Relaxed structures: ZrTi3Si4

In ZrTi3Si4, every Ti atom was replaced by Nb or Ta. Each began in the structure of ZrTi3Si4, and the atoms and the lattice relaxed within its symmetry.

ZrTi3Si4 (Pm), relaxed in LAK (VASP):
{"group": "Pm", "cell": {"a": 5.119, "b": 3.685, "c": 6.693, "beta": 90.65}, "sites": [["Si", "1a", 0.1456, 0, 0.4515], ["Si", "1a", 0.3606, 0, 0.9616], ["Si", "1b", 0.6354, 0.5, 0.056], ["Si", "1b", 0.8589, 0.5, 0.5301], ["Ti", "1a", 0.6243, 0, 0.3262], ["Ti", "1b", 0.1277, 0.5, 0.177], ["Ti", "1b", 0.3753, 0.5, 0.6734], ["Zr", "1a", 0.8721, 0, 0.8243]]}

ZrNb3Si4 (Pm), relaxed in PBEsol (VASP):
{"group": "Pm", "cell": {"a": 5.083, "b": 3.737, "c": 6.585, "beta": 90.71}, "sites": [["Nb", "1a", 0.6288, 0, 0.3228], ["Nb", "1b", 0.1255, 0.5, 0.1756], ["Nb", "1b", 0.3728, 0.5, 0.6782], ["Si", "1a", 0.1447, 0, 0.4521], ["Si", "1a", 0.3613, 0, 0.9601], ["Si", "1b", 0.6357, 0.5, 0.0512], ["Si", "1b", 0.8598, 0.5, 0.5363], ["Zr", "1a", 0.8713, 0, 0.8238]]}

ZrNb3Si4 (Pm), relaxed in LAK (VASP):
{"group": "Pm", "cell": {"a": 5.154, "b": 3.775, "c": 6.726, "beta": 90.67}, "sites": [["Nb", "1a", 0.6279, 0, 0.3219], ["Nb", "1b", 0.1235, 0.5, 0.1754], ["Nb", "1b", 0.3738, 0.5, 0.6795], ["Si", "1a", 0.1406, 0, 0.4525], ["Si", "1a", 0.3653, 0, 0.9607], ["Si", "1b", 0.6322, 0.5, 0.0502], ["Si", "1b", 0.863, 0.5, 0.5359], ["Zr", "1a", 0.8737, 0, 0.8238]]}

ZrNb3Si4 (Pm), relaxed in LDA (SIESTA):
{"group": "Pm", "cell": {"a": 5.062, "b": 3.717, "c": 6.56, "beta": 90.68}, "sites": [["Nb", "1a", 0.6289, 0, 0.3228], ["Nb", "1b", 0.1254, 0.5, 0.1755], ["Nb", "1b", 0.3726, 0.5, 0.6782], ["Si", "1a", 0.1453, 0, 0.4518], ["Si", "1a", 0.3608, 0, 0.9596], ["Si", "1b", 0.6366, 0.5, 0.0513], ["Si", "1b", 0.8589, 0.5, 0.5369], ["Zr", "1a", 0.8714, 0, 0.8238]]}

ZrTa3Si4 (Pm), relaxed in PBEsol (VASP):
{"group": "Pm", "cell": {"a": 5.04, "b": 3.779, "c": 6.524, "beta": 90.73}, "sites": [["Si", "1a", 0.1424, 0, 0.4529], ["Si", "1a", 0.3615, 0, 0.9597], ["Si", "1b", 0.6355, 0.5, 0.0502], ["Si", "1b", 0.8615, 0.5, 0.5368], ["Ta", "1a", 0.6277, 0, 0.3243], ["Ta", "1b", 0.1271, 0.5, 0.1771], ["Ta", "1b", 0.3737, 0.5, 0.6754], ["Zr", "1a", 0.8706, 0, 0.8236]]}

ZrTa3Si4 (Pm), relaxed in LAK (VASP):
{"group": "Pm", "cell": {"a": 5.078, "b": 3.819, "c": 6.613, "beta": 90.75}, "sites": [["Si", "1a", 0.1395, 0, 0.4532], ["Si", "1a", 0.3645, 0, 0.9609], ["Si", "1b", 0.632, 0.5, 0.0501], ["Si", "1b", 0.8648, 0.5, 0.5353], ["Ta", "1a", 0.627, 0, 0.3241], ["Ta", "1b", 0.1258, 0.5, 0.1777], ["Ta", "1b", 0.3744, 0.5, 0.6755], ["Zr", "1a", 0.872, 0, 0.8232]]}

ZrTa3Si4 (Pm), relaxed in LDA (SIESTA):
{"group": "Pm", "cell": {"a": 5.012, "b": 3.746, "c": 6.489, "beta": 90.75}, "sites": [["Si", "1a", 0.1434, 0, 0.4526], ["Si", "1a", 0.3607, 0, 0.9593], ["Si", "1b", 0.6363, 0.5, 0.0508], ["Si", "1b", 0.8605, 0.5, 0.537], ["Ta", "1a", 0.6277, 0, 0.3242], ["Ta", "1b", 0.1271, 0.5, 0.1772], ["Ta", "1b", 0.3736, 0.5, 0.6753], ["Zr", "1a", 0.8705, 0, 0.8236]]}
